Relaxed structures: YLuSi2O7

In YLuSi2O7, every Lu atom was replaced by Al, Sc or La. Each began in the structure of YLuSi2O7, and the atoms and the lattice relaxed within its symmetry.

YLaSi2O7 (C2), held on the lattice of YLuSi2O7, relaxed in PBEsol:
{"group": "C2", "cell": {"a": 6.798, "b": 8.884, "c": 4.732, "beta": 101.88}, "sites": [["La", "2a", 0, 0.7148, 0], ["O", "2b", 0, 0.9579, 0.5], ["O", "4c", 0.1246, 0.5065, 0.2697], ["O", "4c", 0.2189, 0.1511, 0.2378], ["O", "4c", 0.2326, 0.3527, 0.756], ["Si", "4c", 0.2207, 0.9986, 0.4254], ["Y", "2a", 0, 0.3095, 0]]}
